Relaxed structures: Hg2STe

In strained Hg2STe, one S atom in 8 was replaced by P or As. All runs used one cell of 32 atoms, in which the atoms and the lattice normal to the strained plane relaxed.

Hg2STe (P-4m2), under -0.5% of biaxial strain in the (001) plane, relaxed in PBE (our DFT code):
{"group": "P-4m2", "cell": {"a": 4.461, "c": 6.35}, "sites": [["Hg", "2g", 0, 0.5, 0.2234], ["S", "1a", 0, 0, 0], ["Te", "1c", 0.5, 0.5, 0.5]]}

Hg2STe (P-4m2), under -0.5% of biaxial strain in the (001) plane, relaxed in optB88-vdW (SIESTA):
{"group": "P-4m2", "cell": {"a": 4.461, "c": 6.315}, "sites": [["Hg", "2g", 0, 0.5, 0.2209], ["S", "1a", 0, 0, 0], ["Te", "1c", 0.5, 0.5, 0.5]]}

P substituting for S in Hg2STe (P-4m2), under -0.5% of biaxial strain in the (001) plane, 1 in 8, relaxed in PBE (our DFT code):
{"group": "I-42m", "cell": {"a": 12.618, "c": 12.663}, "sites": [["Hg", "8i", 0.1187, 0.1187, 0.8943], ["Hg", "8i", 0.1245, 0.1245, 0.386], ["Hg", "16j", 0.124, 0.3719, 0.1104], ["P", "2a", 0, 0, 0], ["S", "2b", 0, 0, 0.5], ["S", "4c", 0, 0.5, 0], ["S", "8i", 0.2496, 0.2496, 0.9971], ["Te", "16j", 0.0031, 0.2504, 0.7492]]}

P substituting for S in Hg2STe (P-4m2), under -0.5% of biaxial strain in the (001) plane, 1 in 8, relaxed in optB88-vdW (SIESTA):
{"group": "I-42m", "cell": {"a": 12.618, "c": 12.598}, "sites": [["Hg", "8i", 0.1195, 0.1195, 0.8944], ["Hg", "8i", 0.1241, 0.1241, 0.3865], ["Hg", "16j", 0.1224, 0.3698, 0.1086], ["P", "2a", 0, 0, 0], ["S", "2b", 0, 0, 0.5], ["S", "4c", 0, 0.5, 0], ["S", "8i", 0.2497, 0.2497, 0.9961], ["Te", "16j", 0.0043, 0.2509, 0.748]]}

As substituting for S in Hg2STe (P-4m2), under -0.5% of biaxial strain in the (001) plane, 1 in 8, relaxed in PBE (our DFT code):
{"group": "I-42m", "cell": {"a": 12.618, "c": 12.741}, "sites": [["As", "2a", 0, 0, 0], ["Hg", "8i", 0.1237, 0.1237, 0.3858], ["Hg", "8i", 0.1248, 0.1248, 0.8931], ["Hg", "16j", 0.1241, 0.3736, 0.1112], ["S", "2b", 0, 0, 0.5], ["S", "4c", 0, 0.5, 0], ["S", "8i", 0.2481, 0.2481, 0.4989], ["Te", "16j", 0.0022, 0.2506, 0.7494]]}

As substituting for S in Hg2STe (P-4m2), under -0.5% of biaxial strain in the (001) plane, 1 in 8, relaxed in optB88-vdW (SIESTA):
{"group": "I-42m", "cell": {"a": 12.618, "c": 12.678}, "sites": [["As", "2a", 0, 0, 0], ["Hg", "8i", 0.1227, 0.1227, 0.3853], ["Hg", "8i", 0.1259, 0.1259, 0.8934], ["Hg", "16j", 0.1231, 0.3719, 0.1091], ["S", "2b", 0, 0, 0.5], ["S", "4c", 0, 0.5, 0], ["S", "8i", 0.2469, 0.2469, 0.4982], ["Te", "16j", 0.0032, 0.2512, 0.749]]}
